Relaxed structures: TaIrCu4

In TaIrCu4, every Ir atom was replaced by Al or Co. Each began in the structure of TaIrCu4, and the atoms and the lattice relaxed within its symmetry.

TaAlCu4 (F-43m), relaxed in LDA (Quantum ESPRESSO):
{"group": "F-43m", "cell": {"a": 6.699}, "sites": [["Al", "4c", 0.25, 0.25, 0.25], ["Cu", "16e", 0.1252, 0.1252, 0.6252], ["Ta", "4a", 0, 0, 0]]}

TaAlCu4 (F-43m), relaxed in HSE06 (our DFT code):
{"group": "F-43m", "cell": {"a": 6.845}, "sites": [["Al", "4c", 0.25, 0.25, 0.25], ["Cu", "16e", 0.1253, 0.1253, 0.6253], ["Ta", "4a", 0, 0, 0]]}

TaCoCu4 (F-43m), relaxed in LDA (Quantum ESPRESSO):
{"group": "F-43m", "cell": {"a": 6.54}, "sites": [["Co", "4c", 0.25, 0.25, 0.25], ["Cu", "16e", 0.1244, 0.1244, 0.6244], ["Ta", "4a", 0, 0, 0]]}

TaCoCu4 (F-43m), held on the lattice of TaIrCu4, spin-polarized, relaxed in r2SCAN (our DFT code):
{"group": "F-43m", "cell": {"a": 6.704}, "sites": [["Co", "4c", 0.25, 0.25, 0.25], ["Cu", "16e", 0.1246, 0.1246, 0.6246], ["Ta", "4a", 0, 0, 0]]}

TaCoCu4 (F-43m), held on the lattice of TaIrCu4, spin-polarized, relaxed in PBEsol (our DFT code):
{"group": "F-43m", "cell": {"a": 6.68}, "sites": [["Co", "4c", 0.25, 0.25, 0.25], ["Cu", "16e", 0.1245, 0.1245, 0.6245], ["Ta", "4a", 0, 0, 0]]}

TaCoCu4 (F-43m), held on the lattice of TaIrCu4, spin-polarized, relaxed in LDA (Quantum ESPRESSO):
{"group": "F-43m", "cell": {"a": 6.616}, "sites": [["Co", "4c", 0.25, 0.25, 0.25], ["Cu", "16e", 0.1245, 0.1245, 0.6245], ["Ta", "4a", 0, 0, 0]]}

TaCoCu4 (F-43m), held on the lattice of TaIrCu4, spin-polarized, relaxed in HSE06 (our DFT code):
{"group": "F-43m", "cell": {"a": 6.725}, "sites": [["Co", "4c", 0.25, 0.25, 0.25], ["Cu", "16e", 0.1247, 0.1247, 0.6247], ["Ta", "4a", 0, 0, 0]]}
